Relaxed structures: La4Cu4As3P

Hydrostatic pressure was applied to La4Cu4As3P. The atoms and the lattice relaxed at each pressure.

La4Cu4As3P (Imm2), at 1.5 GPa, relaxed in r2SCAN (VASP):
{"group": "Imm2", "cell": {"a": 4.099, "b": 17.102, "c": 7.109}, "sites": [["As", "2a", 0, 0, 0.6657], ["As", "4d", 0, 0.2503, 0.3333], ["Cu", "2a", 0, 0, 0.3229], ["Cu", "2b", 0, 0.5, 0.3447], ["Cu", "4d", 0, 0.2494, 0.6664], ["La", "4d", 0, 0.1242, 0.0021], ["La", "4d", 0, 0.3761, 0.9976], ["P", "2b", 0, 0.5, 0.668]]}

La4Cu4As3P (Imm2), at 1.5 GPa, relaxed in PBEsol (VASP):
{"group": "Imm2", "cell": {"a": 4.074, "b": 16.757, "c": 7.067}, "sites": [["As", "2a", 0, 0, 0.6655], ["As", "4d", 0, 0.2504, 0.3333], ["Cu", "2a", 0, 0, 0.3235], ["Cu", "2b", 0, 0.5, 0.3443], ["Cu", "4d", 0, 0.2493, 0.6663], ["La", "4d", 0, 0.124, 0.0022], ["La", "4d", 0, 0.3761, 0.9974], ["P", "2b", 0, 0.5, 0.6682]]}

La4Cu4As3P (Imm2), at 3 GPa, relaxed in r2SCAN (VASP):
{"group": "Imm2", "cell": {"a": 4.082, "b": 16.997, "c": 7.08}, "sites": [["As", "2a", 0, 0, 0.3344], ["As", "4d", 0, 0.2504, 0.6667], ["Cu", "2a", 0, 0, 0.6769], ["Cu", "2b", 0, 0.5, 0.6555], ["Cu", "4d", 0, 0.2494, 0.3336], ["La", "4d", 0, 0.1242, 0.9977], ["La", "4d", 0, 0.3761, 0.0026], ["P", "2b", 0, 0.5, 0.332]]}

La4Cu4As3P (Imm2), at 3 GPa, relaxed in PBEsol (VASP):
{"group": "Imm2", "cell": {"a": 4.059, "b": 16.645, "c": 7.042}, "sites": [["As", "2a", 0, 0, 0.3345], ["As", "4d", 0, 0.2505, 0.6667], ["Cu", "2a", 0, 0, 0.6763], ["Cu", "2b", 0, 0.5, 0.6559], ["Cu", "4d", 0, 0.2493, 0.3337], ["La", "4d", 0, 0.124, 0.9977], ["La", "4d", 0, 0.3761, 0.0026], ["P", "2b", 0, 0.5, 0.3318]]}

La4Cu4As3P (Imm2), at 6 GPa, relaxed in r2SCAN (VASP):
{"group": "Imm2", "cell": {"a": 4.053, "b": 16.792, "c": 7.03}, "sites": [["As", "2a", 0, 0, 0.6655], ["As", "4d", 0, 0.2504, 0.3333], ["Cu", "2a", 0, 0, 0.3234], ["Cu", "2b", 0, 0.5, 0.3442], ["Cu", "4d", 0, 0.2494, 0.6664], ["La", "4d", 0, 0.1241, 0.0023], ["La", "4d", 0, 0.3761, 0.9974], ["P", "2b", 0, 0.5, 0.668]]}

La4Cu4As3P (Imm2), at 6 GPa, relaxed in PBEsol (VASP):
{"group": "Imm2", "cell": {"a": 4.032, "b": 16.439, "c": 6.995}, "sites": [["As", "2a", 0, 0, 0.3345], ["As", "4d", 0, 0.2506, 0.6667], ["Cu", "2a", 0, 0, 0.6761], ["Cu", "2b", 0, 0.5, 0.6562], ["Cu", "4d", 0, 0.2492, 0.3337], ["La", "4d", 0, 0.124, 0.9977], ["La", "4d", 0, 0.3761, 0.0027], ["P", "2b", 0, 0.5, 0.3318]]}
